Relaxed structures: TiMo2AlC2

In TiMo2AlC2, every Ti atom was replaced by V, Nb or W. Each began in the structure of TiMo2AlC2, and the atoms and the lattice relaxed within its symmetry.

VMo2AlC2 (P63/mmc), relaxed in PBEsol:
{"group": "P6_3/mmc", "cell": {"a": 2.949, "c": 18.439}, "sites": [["Al", "2b", 0, 0, 0.25], ["C", "4f", "1/3", "2/3", 0.5651], ["Mo", "4f", "1/3", "2/3", 0.1301], ["V", "2a", 0, 0, 0]]}

NbMo2AlC2 (P63/mmc), relaxed in PBEsol:
{"group": "P6_3/mmc", "cell": {"a": 3.043, "c": 18.624}, "sites": [["Al", "2b", 0, 0, 0.25], ["C", "4f", "1/3", "2/3", 0.5717], ["Mo", "4f", "1/3", "2/3", 0.1333], ["Nb", "2a", 0, 0, 0]]}

WMo2AlC2 (P63/mmc), relaxed in PBEsol:
{"group": "P6_3/mmc", "cell": {"a": 3.044, "c": 18.368}, "sites": [["Al", "2b", 0, 0, 0.25], ["C", "4f", "1/3", "2/3", 0.5694], ["Mo", "4f", "1/3", "2/3", 0.1307], ["W", "2a", 0, 0, 0]]}

VMo2AlC2 (P63/mmc), held on the lattice of TiMo2AlC2, relaxed in r2SCAN:
{"group": "P6_3/mmc", "cell": {"a": 2.988, "c": 18.735}, "sites": [["Al", "2b", 0, 0, 0.25], ["C", "4f", "1/3", "2/3", 0.565], ["Mo", "4f", "1/3", "2/3", 0.1295], ["V", "2a", 0, 0, 0]]}

VMo2AlC2 (P63/mmc), held on the lattice of TiMo2AlC2, relaxed in PBEsol:
{"group": "P6_3/mmc", "cell": {"a": 2.973, "c": 18.616}, "sites": [["Al", "2b", 0, 0, 0.25], ["C", "4f", "1/3", "2/3", 0.5649], ["Mo", "4f", "1/3", "2/3", 0.1292], ["V", "2a", 0, 0, 0]]}
